Crystal record: LaGaF6 (R-3)

LaGaF6 was derived from YRhF6 (R-3) by replacing Y by La, then replacing Rh by Ga.

The geometry is from PBEsol (our DFT code, 420 eV cutoff) under symmetry constraints. Single-point runs followed with the hybrid HSE06 (VASP), MGGAC (VASP) and the hybrid r2SCAN0 (VASP).

Computing times, on virtual CPUs of a shared Intel Xeon server
Method | k-points | One run
PBEsol (our DFT code) | 6×6×6 | 40 s on 1 CPU
r2SCAN (our DFT code) | 6×6×6 | 43 s on 1 CPU
MGGAC (VASP) | 6×6×6 | not given
r2SCAN0 (VASP) | 3×3×3 | not given
HSE06 (VASP) | 3×3×3 | not given
HSE06+BSE (VASP) | 4×4×4 | not given
One run is the wall time to compute the 8-atom cell from scratch, at fixed geometry with those k-points, plus any analysis of its bands, orbitals and charges, which differs between methods. The time of a method with +BSE in its name includes its semilocal bands and screening, but not the run whose gap it borrows.

MGGAC is a meta-GGA whose exchange comes from a model hole and depends on the kinetic energy density alone. r2SCAN0 is a global hybrid on r2SCAN. r2SCAN0 typically makes a semiconductor's gap 0.7 eV too wide. A review of the runs doubts the volume per atom and mean static permittivity from r2SCAN (our DFT code), as the cell's symmetry or starting geometry may have kept it from a lower structure.

Property | Method and value
Band gap (eV) | PBEsol gives 6.73, HSE06 gives 8.99, MGGAC gives 8.03, r2SCAN0 gives 10.26
Formation energy (eV/atom) | PBEsol gives −3.357
Volume per atom (Å³) | PBEsol gives 17.98
Mean static permittivity | PBEsol gives 6.8
Bulk modulus (GPa) | PBEsol gives 5
Mean electronic permittivity | PBEsol gives 2.13
Shear modulus (GPa) | PBEsol gives 13
Debye temperature from elasticity (K) | PBEsol gives 231
Highest TO phonon at Γ (cm⁻¹) | PBEsol gives 604

In PBEsol the gap is direct; the valence edge is mainly F p. In VASP, PBEsol gives a volume per atom of 18.50 Å³.

At 0 K, PBEsol finds no imaginary vibration at the zone centre, though local-orbital AM05 in the program SIESTA finds it unstable, with imaginary vibration at the zone centre (down to 31i cm⁻¹). r2SCAN in our DFT code and the machine-learned potential SevenNet-l3i5 relax the crystal into a higher symmetry, or very nearly so.

{"space_group": "R-3 (No. 148, hexagonal axes)", "abc_angstrom": [5.845, 5.845, 14.58], "angles": [90, 90, 120], "sites": [["F", "18f", 0.2413, 0.3678, 0.0915], ["La", "3a", 0, 0, 0], ["Ga", "3b", 0, 0, 0.5]]}

La has 6 F at 2.31 Å; Ga has 6 F at 1.90 Å.